Relaxed structures: Pb2Ge2Se3Te3

In Pb2Ge2Se3Te3, a fraction x of the Se atoms was replaced by S. Every composition used one cell of 10 atoms with 3 of these sites, and the atoms and the lattice relaxed.

Pb2Ge2Se3Te3 (Cm), unstable to distortion according to a learned potential, relaxed in LDA:
{"group": "Cm", "cell": {"a": 18.798, "b": 4.056, "c": 7.094, "beta": 103.39}, "sites": [["Ge", "2a", 0.1077, 0.5, 0.1868], ["Ge", "2a", 0.3812, 0.5, 0.3143], ["Pb", "2a", 0.0925, 0, 0.7076], ["Pb", "2a", 0.4069, 0, 0.8074], ["Se", "2a", 0.0095, 0, 0.0192], ["Se", "2a", 0.3116, 0.5, 0.5716], ["Se", "2a", 0.3166, 0, 0.1068], ["Te", "2a", 0.1864, 0, 0.4], ["Te", "2a", 0.1983, 0.5, 0.9332], ["Te", "2a", 0.4895, 0, 0.4531]]}
